Relaxed structures: Pd2AuGa2

In Pd2AuGa2, one Au atom in 6 was replaced by Cu, Zn or Cd. All runs used one cell of 30 atoms, in which the atoms and the lattice relaxed.

Pd2AuGa2 (P4/mbm), relaxed in r2SCAN:
{"group": "P4/mbm", "cell": {"a": 7.165, "c": 2.994}, "sites": [["Au", "2b", 0, 0, 0.5], ["Ga", "4h", 0.1468, 0.3532, 0.5], ["Pd", "4g", 0.1478, 0.6478, 0]]}

Pd2AuGa2 (P4/mbm), relaxed in PBEsol:
{"group": "P4/mbm", "cell": {"a": 7.136, "c": 2.964}, "sites": [["Au", "2b", 0, 0, 0.5], ["Ga", "4h", 0.1475, 0.3525, 0.5], ["Pd", "4g", 0.1477, 0.6477, 0]]}

Cu substituting for Au in Pd2AuGa2 (P4/mbm), 1 in 6, relaxed in r2SCAN:
{"group": "P4/m", "cell": {"a": 7.13, "c": 9.013}, "sites": [["Au", "1c", 0.5, 0.5, 0], ["Au", "2g", 0, 0, 0.3025], ["Au", "2h", 0.5, 0.5, 0.3314], ["Cu", "1a", 0, 0, 0], ["Ga", "4j", 0.1449, 0.351, 0], ["Ga", "8l", 0.1457, 0.3524, 0.3337], ["Pd", "4k", 0.1483, 0.6481, 0.5], ["Pd", "8l", 0.1477, 0.6502, 0.1653]]}

Cu substituting for Au in Pd2AuGa2 (P4/mbm), 1 in 6, relaxed in PBEsol:
{"group": "P4/m", "cell": {"a": 7.1, "c": 8.923}, "sites": [["Au", "1c", 0.5, 0.5, 0], ["Au", "2g", 0, 0, 0.306], ["Au", "2h", 0.5, 0.5, 0.3319], ["Cu", "1a", 0, 0, 0], ["Ga", "4j", 0.145, 0.3496, 0], ["Ga", "8l", 0.1466, 0.3521, 0.3336], ["Pd", "4k", 0.1479, 0.6485, 0.5], ["Pd", "8l", 0.1478, 0.6496, 0.1655]]}

Zn substituting for Au in Pd2AuGa2 (P4/mbm), 1 in 6, relaxed in r2SCAN:
{"group": "P4/m", "cell": {"a": 7.149, "c": 8.998}, "sites": [["Au", "1c", 0.5, 0.5, 0], ["Au", "2g", 0, 0, 0.3108], ["Au", "2h", 0.5, 0.5, 0.3331], ["Ga", "4j", 0.1515, 0.3613, 0], ["Ga", "8l", 0.1475, 0.3552, 0.3341], ["Pd", "4k", 0.1472, 0.6497, 0.5], ["Pd", "8l", 0.1438, 0.6558, 0.1648], ["Zn", "1a", 0, 0, 0]]}

Zn substituting for Au in Pd2AuGa2 (P4/mbm), 1 in 6, relaxed in PBEsol:
{"group": "P4/m", "cell": {"a": 7.12, "c": 8.906}, "sites": [["Au", "1c", 0.5, 0.5, 0], ["Au", "2g", 0, 0, 0.3172], ["Au", "2h", 0.5, 0.5, 0.3331], ["Ga", "4j", 0.1518, 0.3605, 0], ["Ga", "8l", 0.1484, 0.3549, 0.3339], ["Pd", "4k", 0.147, 0.6497, 0.5], ["Pd", "8l", 0.1437, 0.6557, 0.165], ["Zn", "1a", 0, 0, 0]]}

Cd substituting for Au in Pd2AuGa2 (P4/mbm), 1 in 6, relaxed in r2SCAN:
{"group": "P4/m", "cell": {"a": 7.175, "c": 9.002}, "sites": [["Au", "1c", 0.5, 0.5, 0], ["Au", "2g", 0, 0, 0.334], ["Au", "2h", 0.5, 0.5, 0.3338], ["Cd", "1a", 0, 0, 0], ["Ga", "4j", 0.1544, 0.3672, 0], ["Ga", "8l", 0.1476, 0.3552, 0.3339], ["Pd", "4k", 0.1479, 0.6479, 0.5], ["Pd", "8l", 0.1434, 0.6568, 0.1656]]}

Cd substituting for Au in Pd2AuGa2 (P4/mbm), 1 in 6, relaxed in PBEsol:
{"group": "P4/m", "cell": {"a": 7.145, "c": 8.913}, "sites": [["Au", "1c", 0.5, 0.5, 0], ["Au", "2g", 0, 0, 0.335], ["Au", "2h", 0.5, 0.5, 0.3335], ["Cd", "1a", 0, 0, 0], ["Ga", "4j", 0.1546, 0.3656, 0], ["Ga", "8l", 0.1483, 0.3547, 0.3338], ["Pd", "4k", 0.1478, 0.6479, 0.5], ["Pd", "8l", 0.1435, 0.6562, 0.1658]]}
